Relaxed structures: BaPdO3

In BaPdO3, every Ba atom was replaced by Ca or Sr. Each began in the structure of BaPdO3, and the atoms and the lattice relaxed within its symmetry.

BaPdO3 (P63mc), relaxed in MS1 (VASP):
{"group": "P6_3mc", "cell": {"a": 5.759, "c": 5.349}, "sites": [["Ba", "2b", "1/3", "2/3", 0.0076], ["O", "6c", 0.1513, 0.3026, 0.3978], ["Pd", "2a", 0, 0, 0.15]]}

CaPdO3 (P63mc), unstable to distortion according to a learned potential, relaxed in MS1 (VASP):
{"group": "P6_3mc", "cell": {"a": 5.452, "c": 5.324}, "sites": [["Ca", "2b", "1/3", "2/3", 0.0673], ["O", "6c", 0.1583, 0.3167, 0.3823], ["Pd", "2a", 0, 0, 0.1368]]}

SrPdO3 (P63mc), unstable to distortion according to a learned potential, relaxed in PBEsol (our DFT code):
{"group": "P6_3mc", "cell": {"a": 5.45, "c": 5.333}, "sites": [["O", "6c", 0.1579, 0.3159, 0.3925], ["Pd", "2a", 0, 0, 0.1456], ["Sr", "2b", "1/3", "2/3", 0.028]]}

SrPdO3 (P63mc), unstable to distortion according to a learned potential, relaxed in MS1 (VASP):
{"group": "P6_3mc", "cell": {"a": 5.556, "c": 5.333}, "sites": [["O", "6c", 0.1562, 0.3124, 0.3924], ["Pd", "2a", 0, 0, 0.1459], ["Sr", "2b", "1/3", "2/3", 0.0279]]}

CaPdO3 (P63mc), held on the lattice of BaPdO3, relaxed in HSE06 (our DFT code):
{"group": "P6_3mc", "cell": {"a": 5.736, "c": 5.309}, "sites": [["Ca", "2b", "1/3", "2/3", 0.1228], ["O", "6c", 0.1491, 0.2983, 0.3687], ["Pd", "2a", 0, 0, 0.1223]]}

CaPdO3 (P63mc), held on the lattice of BaPdO3, relaxed in PBEsol (our DFT code):
{"group": "P6_3mc", "cell": {"a": 5.655, "c": 5.347}, "sites": [["Ca", "2b", "1/3", "2/3", 0.1135], ["O", "6c", 0.1522, 0.3043, 0.3711], ["Pd", "2a", 0, 0, 0.1243]]}

CaPdO3 (P63mc), held on the lattice of BaPdO3, relaxed in r2SCAN (our DFT code):
{"group": "P6_3mc", "cell": {"a": 5.72, "c": 5.325}, "sites": [["Ca", "2b", "1/3", "2/3", 0.1119], ["O", "6c", 0.1518, 0.3036, 0.3714], ["Pd", "2a", 0, 0, 0.1249]]}

CaPdO3 (P63mc), held on the lattice of BaPdO3, relaxed in MS1 (VASP):
{"group": "P6_3mc", "cell": {"a": 5.758, "c": 5.348}, "sites": [["Ca", "2b", "1/3", "2/3", 0.1086], ["O", "6c", 0.1508, 0.3017, 0.3722], ["Pd", "2a", 0, 0, 0.1259]]}
